MgSn5As4 (P-42m)

MgSn5As4 was modelled from MgCd5As4 (P-42m; itself made from Cd3As2 by substitution) by replacing Cd by Sn.

We optimised the atoms and lattice with plane-wave PBE in VASP, keeping the symmetry. For comparison we relaxed it with the machine-learned potential PET-OMAD-S.

Computing times, on virtual CPUs of a shared server
Method | k-points | One run
PBE (VASP) | 5×5×5 | 2.6 min on 1 CPU
rSCAN (VASP) | 5×5×5 | 4.4 min on 1 CPU
HSE06 (VASP) | 3×3×3 | 6.1 min on 2 CPUs
PET-OMAD-S | n/a | under 1 s on 1 CPU
One run is the wall time to compute the 10-atom cell from scratch, at fixed geometry with those k-points, plus any analysis of its bands, orbitals and charges, which differs between methods.

A machine-learned potential finds that this structure, once disturbed, distorts and gains at least 79 meV per atom. The density of states is a broadened average over interpolated bands, and can be 20% or more from the value at the Fermi level itself. The orbitals' densities at the program's own Fermi level add up to more than the PBE density of states. Two such values in three are over 10% too low, and some by half.

Property | PBE | PET-OMAD-S
Formation energy (eV/atom) | 0.082 | 0.118
Volume per atom (Å³) | 30.54 | 29.39
Density of states at E_F (states/eV per atom) | 0.26 | n/a

It has no band gap in PBE, and the states at the Fermi level are mainly Sn p and As p. With 7×7×7 k-points in place of 5×5×5, PBE gives a density of states at E_F of 0.34 states/eV per atom.

At 0 K, PET-OMAD-S finds it unstable, with imaginary vibration at the zone centre (down to 31i cm⁻¹). In PBE it is unstable against its elements.

data_MgSn5As4
_symmetry_space_group_name_H-M 'P-42m'
_symmetry_Int_Tables_number 111
_cell_length_a 6.634
_cell_length_b 6.634
_cell_length_c 6.94
_cell_angle_alpha 90
_cell_angle_beta 90
_cell_angle_gamma 90
loop_
_atom_site_label
_atom_site_fract_x
_atom_site_fract_y
_atom_site_fract_z
Mg1 0 0 0.5
As1 0.2416 0.2416 0.7384
Sn1 0.5 0.5 0
Sn2 0 0.5 0.5
Sn3 0 0.5 0